Orthorhombic InGaB6Sb8 from first principles

This crystal was derived from InAl3Sb4 (Pmm2; itself made from AlSb by substitution) by replacing Al by B, then replacing 50% of the In by Ga in an ordered pattern.

Method
Structure relaxed by PBE in the program VASP. Relaxed separately: the machine-learned potential PET-OMat-S.

Computing times, on virtual CPUs of a shared server
Method | k-points | One run
PBE (VASP) | 5×5×4 | 3.5 min on 2 CPUs
r2SCAN (VASP) | 5×5×4 | 4.5 min on 4 CPUs
PET-OMat-S | n/a | under 1 s on 1 CPU
One run is the wall time to compute the 16-atom cell from scratch, at fixed geometry with those k-points, plus any analysis of its bands, orbitals and charges, which differs between methods.

The density of states is a broadened average over interpolated bands, and can be 20% or more from the value at the Fermi level itself.

Properties
Property | PBE | PET-OMat-S
Formation energy (eV/atom) | 0.396 | 0.394
Volume per atom (Å³) | 21.48 | 21.44
Bulk modulus (GPa) | n/a | 75
Density of states within 0.4 eV of E_F (states/eV per atom) | 0.08 | n/a

It has no band gap in PBE.

Stability
At 0 K, PET-OMat-S finds no imaginary vibration in a supercell of 64 atoms. In PBE it is unstable against its elements.

Structure
The crystal is orthorhombic, Amm2 (No. 38), with a = 7.926 Å, b = 7.759 Å, c = 11.178 Å. Its sites are B 8f (0.270, 0.249, 0.2492), 2b (1/2, 0, 0.9969), 2b (1/2, 0, 0.4978); Ga 2a (0, 0, 0.4996); In 2a (0, 0, 0.9970); Sb 4d (0, 0.258, 0.1599), 4c (0.285, 0, 0.8630), 4c (0.275, 0, 0.3678), 4e (1/2, 0.248, 0.1153).